Relaxed structures: Al3GaO6

Biaxial strain was applied to Al3GaO6 in the (010) plane. Positive strain is tensile. Indices refer to the conventional cell of the ordered crystal (Cm). The atoms and the rest of the lattice relaxed, so that the only stress is the imposed one.

Al3GaO6 (Cm), relaxed in PBEsol:
{"group": "Cm", "cell": {"a": 11.955, "b": 2.958, "c": 5.678, "beta": 103.79}, "sites": [["Al", "2a", 0.088, 0, 0.7929], ["Al", "2a", 0.3429, 0, 0.6853], ["Al", "2a", 0.4073, 0.5, 0.2025], ["Ga", "2a", 0.1572, 0.5, 0.3164], ["O", "2a", 0.0051, 0.5, 0.7432], ["O", "2a", 0.163, 0, 0.1009], ["O", "2a", 0.1753, 0, 0.5748], ["O", "2a", 0.3302, 0.5, 0.4396], ["O", "2a", 0.3408, 0.5, 0.8901], ["O", "2a", 0.4902, 0, 0.2543]]}

Al3GaO6 (Cm), -1.5% biaxial strain in the (010) plane, relaxed in PBEsol:
{"group": "Cm", "cell": {"a": 11.776, "b": 2.983, "c": 5.593, "beta": 103.79}, "sites": [["Al", "2a", 0.0919, 0, 0.7969], ["Al", "2a", 0.1579, 0.5, 0.3134], ["Al", "2a", 0.413, 0.5, 0.2077], ["Ga", "2a", 0.342, 0, 0.6851], ["O", "2a", 0.0098, 0.5, 0.7469], ["O", "2a", 0.1609, 0, 0.11], ["O", "2a", 0.169, 0, 0.5584], ["O", "2a", 0.3254, 0.5, 0.4273], ["O", "2a", 0.3351, 0.5, 0.8991], ["O", "2a", 0.495, 0, 0.2552]]}

Al3GaO6 (Cm), -1.5% biaxial strain in the (010) plane, relaxed in r2SCAN:
{"group": "Cm", "cell": {"a": 11.769, "b": 2.972, "c": 5.579, "beta": 103.77}, "sites": [["Al", "2a", 0.0914, 0, 0.7964], ["Al", "2a", 0.1578, 0.5, 0.3132], ["Al", "2a", 0.4131, 0.5, 0.2082], ["Ga", "2a", 0.342, 0, 0.6851], ["O", "2a", 0.0096, 0.5, 0.7464], ["O", "2a", 0.16, 0, 0.1091], ["O", "2a", 0.1693, 0, 0.5599], ["O", "2a", 0.3252, 0.5, 0.4262], ["O", "2a", 0.3365, 0.5, 0.8998], ["O", "2a", 0.4951, 0, 0.2558]]}

Al3GaO6 (Cm), -3% biaxial strain in the (010) plane, relaxed in PBEsol:
{"group": "Cm", "cell": {"a": 11.596, "b": 3.012, "c": 5.508, "beta": 103.79}, "sites": [["Al", "2a", 0.0858, 0, 0.7915], ["Al", "2a", 0.3412, 0, 0.6881], ["Al", "2a", 0.4093, 0.5, 0.2038], ["Ga", "2a", 0.1588, 0.5, 0.313], ["O", "2a", 0.005, 0.5, 0.7467], ["O", "2a", 0.1668, 0, 0.1009], ["O", "2a", 0.1736, 0, 0.5702], ["O", "2a", 0.332, 0.5, 0.444], ["O", "2a", 0.3373, 0.5, 0.8899], ["O", "2a", 0.4901, 0, 0.2518]]}

Al3GaO6 (Cm), -3% biaxial strain in the (010) plane, relaxed in r2SCAN:
{"group": "Cm", "cell": {"a": 11.59, "b": 2.999, "c": 5.495, "beta": 103.77}, "sites": [["Al", "2a", 0.0904, 0, 0.7956], ["Al", "2a", 0.1587, 0.5, 0.3118], ["Al", "2a", 0.4143, 0.5, 0.209], ["Ga", "2a", 0.3412, 0, 0.6868], ["O", "2a", 0.0097, 0.5, 0.7476], ["O", "2a", 0.1617, 0, 0.1092], ["O", "2a", 0.1684, 0, 0.5577], ["O", "2a", 0.326, 0.5, 0.4284], ["O", "2a", 0.3347, 0.5, 0.8998], ["O", "2a", 0.4951, 0, 0.254]]}

Al3GaO6 (Cm), -4.5% biaxial strain in the (010) plane, relaxed in PBEsol:
{"group": "Cm", "cell": {"a": 11.417, "b": 3.045, "c": 5.422, "beta": 103.79}, "sites": [["Al", "2a", 0.0841, 0, 0.7903], ["Al", "2a", 0.3402, 0, 0.6903], ["Al", "2a", 0.4109, 0.5, 0.2049], ["Ga", "2a", 0.1598, 0.5, 0.3105], ["O", "2a", 0.0051, 0.5, 0.7488], ["O", "2a", 0.1686, 0, 0.1005], ["O", "2a", 0.1725, 0, 0.5673], ["O", "2a", 0.3333, 0.5, 0.4467], ["O", "2a", 0.3356, 0.5, 0.8902], ["O", "2a", 0.49, 0, 0.2506]]}

Al3GaO6 (Cm), -4.5% biaxial strain in the (010) plane, relaxed in r2SCAN:
{"group": "Cm", "cell": {"a": 11.41, "b": 3.031, "c": 5.41, "beta": 103.77}, "sites": [["Al", "2a", 0.0841, 0, 0.7899], ["Al", "2a", 0.3404, 0, 0.6902], ["Al", "2a", 0.4112, 0.5, 0.2054], ["Ga", "2a", 0.1598, 0.5, 0.3109], ["O", "2a", 0.005, 0.5, 0.7479], ["O", "2a", 0.167, 0, 0.0999], ["O", "2a", 0.173, 0, 0.5689], ["O", "2a", 0.3328, 0.5, 0.4448], ["O", "2a", 0.3366, 0.5, 0.891], ["O", "2a", 0.4901, 0, 0.2511]]}

Al3GaO6 (Cm), -4.5% biaxial strain in the (010) plane, other dimensions held, relaxed in PBEsol:
{"group": "Cm", "cell": {"a": 11.417, "b": 2.958, "c": 5.422, "beta": 103.79}, "sites": [["Al", "2a", 0.0867, 0, 0.7923], ["Al", "2a", 0.3402, 0, 0.6888], ["Al", "2a", 0.4078, 0.5, 0.2032], ["Ga", "2a", 0.1594, 0.5, 0.3114], ["O", "2a", 0.0045, 0.5, 0.7507], ["O", "2a", 0.1721, 0, 0.5659], ["O", "2a", 0.1727, 0, 0.0998], ["O", "2a", 0.3325, 0.5, 0.89], ["O", "2a", 0.3336, 0.5, 0.4485], ["O", "2a", 0.4905, 0, 0.2494]]}

Al3GaO6 (Cm), -4.5% biaxial strain in the (010) plane, other dimensions held, relaxed in r2SCAN:
{"group": "Cm", "cell": {"a": 11.41, "b": 2.948, "c": 5.41, "beta": 103.77}, "sites": [["Al", "2a", 0.0915, 0, 0.796], ["Al", "2a", 0.1597, 0.5, 0.3112], ["Al", "2a", 0.4137, 0.5, 0.2085], ["Ga", "2a", 0.3405, 0, 0.6881], ["O", "2a", 0.0093, 0.5, 0.7497], ["O", "2a", 0.166, 0, 0.1089], ["O", "2a", 0.1669, 0, 0.5534], ["O", "2a", 0.3274, 0.5, 0.4324], ["O", "2a", 0.3294, 0.5, 0.901], ["O", "2a", 0.4957, 0, 0.2507]]}
